Relaxed structures: Ti2TaMo3

In Ti2TaMo3, every Ti atom was replaced by Hf or W. Each began in the structure of Ti2TaMo3, and the atoms and the lattice relaxed within its symmetry.

Ti2TaMo3 (Cmm2), relaxed in PBEsol:
{"group": "Cmm2", "cell": {"a": 3.15, "b": 4.555, "c": 13.252}, "sites": [["Mo", "2a", 0, 0, 0.3392], ["Mo", "2a", 0, 0, 0.6677], ["Mo", "2b", 0, 0.5, 0.8279], ["Ta", "2b", 0, 0.5, 0.1708], ["Ti", "2a", 0, 0, 0.9918], ["Ti", "2b", 0, 0.5, 0.5026]]}

Ti2TaMo3 (Cmm2), relaxed in r2SCAN+SOC:
{"group": "Cmm2", "cell": {"a": 3.176, "b": 4.609, "c": 13.323}, "sites": [["Mo", "2a", 0, 0, 0.3387], ["Mo", "2a", 0, 0, 0.6682], ["Mo", "2b", 0, 0.5, 0.8275], ["Ta", "2b", 0, 0.5, 0.1716], ["Ti", "2a", 0, 0, 0.9919], ["Ti", "2b", 0, 0.5, 0.5022]]}

Hf2TaMo3 (Cmm2), relaxed in PBEsol:
{"group": "Cmm2", "cell": {"a": 3.22, "b": 4.796, "c": 13.503}, "sites": [["Hf", "2a", 0, 0, 0.993], ["Hf", "2b", 0, 0.5, 0.5014], ["Mo", "2a", 0, 0, 0.3321], ["Mo", "2a", 0, 0, 0.6735], ["Mo", "2b", 0, 0.5, 0.822], ["Ta", "2b", 0, 0.5, 0.178]]}

Hf2TaMo3 (Cmm2), relaxed in r2SCAN+SOC:
{"group": "Cmm2", "cell": {"a": 3.25, "b": 4.855, "c": 13.553}, "sites": [["Hf", "2a", 0, 0, 0.9927], ["Hf", "2b", 0, 0.5, 0.5013], ["Mo", "2a", 0, 0, 0.3317], ["Mo", "2a", 0, 0, 0.6739], ["Mo", "2b", 0, 0.5, 0.8216], ["Ta", "2b", 0, 0.5, 0.1789]]}

W2TaMo3 (Cmm2), relaxed in r2SCAN:
{"group": "Cmm2", "cell": {"a": 3.177, "b": 4.515, "c": 13.447}, "sites": [["Mo", "2a", 0, 0, 0.338], ["Mo", "2a", 0, 0, 0.6667], ["Mo", "2b", 0, 0.5, 0.8313], ["Ta", "2b", 0, 0.5, 0.1671], ["W", "2a", 0, 0, 0.9952], ["W", "2b", 0, 0.5, 0.5018]]}

W2TaMo3 (Cmm2), relaxed in PBEsol:
{"group": "Cmm2", "cell": {"a": 3.158, "b": 4.485, "c": 13.378}, "sites": [["Mo", "2a", 0, 0, 0.3378], ["Mo", "2a", 0, 0, 0.6668], ["Mo", "2b", 0, 0.5, 0.8312], ["Ta", "2b", 0, 0.5, 0.1672], ["W", "2a", 0, 0, 0.9952], ["W", "2b", 0, 0.5, 0.5018]]}

W2TaMo3 (Cmm2), relaxed in r2SCAN+SOC:
{"group": "Cmm2", "cell": {"a": 3.177, "b": 4.516, "c": 13.445}, "sites": [["Mo", "2a", 0, 0, 0.3379], ["Mo", "2a", 0, 0, 0.6667], ["Mo", "2b", 0, 0.5, 0.8313], ["Ta", "2b", 0, 0.5, 0.1671], ["W", "2a", 0, 0, 0.9953], ["W", "2b", 0, 0.5, 0.5018]]}

W2TaMo3 (Cmm2), held on the lattice of Ti2TaMo3, relaxed in r2SCAN:
{"group": "Cmm2", "cell": {"a": 3.177, "b": 4.602, "c": 13.331}, "sites": [["Mo", "2a", 0, 0, 0.3379], ["Mo", "2a", 0, 0, 0.6667], ["Mo", "2b", 0, 0.5, 0.8314], ["Ta", "2b", 0, 0.5, 0.1671], ["W", "2a", 0, 0, 0.9952], ["W", "2b", 0, 0.5, 0.5017]]}

W2TaMo3 (Cmm2), held on the lattice of Ti2TaMo3, relaxed in PBEsol:
{"group": "Cmm2", "cell": {"a": 3.15, "b": 4.555, "c": 13.252}, "sites": [["Mo", "2a", 0, 0, 0.3378], ["Mo", "2a", 0, 0, 0.6669], ["Mo", "2b", 0, 0.5, 0.8312], ["Ta", "2b", 0, 0.5, 0.1672], ["W", "2a", 0, 0, 0.9952], ["W", "2b", 0, 0.5, 0.5018]]}

W2TaMo3 (Cmm2), held on the lattice of Ti2TaMo3, relaxed in r2SCAN+SOC:
{"group": "Cmm2", "cell": {"a": 3.176, "b": 4.608, "c": 13.323}, "sites": [["Mo", "2a", 0, 0, 0.3378], ["Mo", "2a", 0, 0, "2/3"], ["Mo", "2b", 0, 0.5, 0.8314], ["Ta", "2b", 0, 0.5, 0.1671], ["W", "2a", 0, 0, 0.9953], ["W", "2b", 0, 0.5, 0.5017]]}
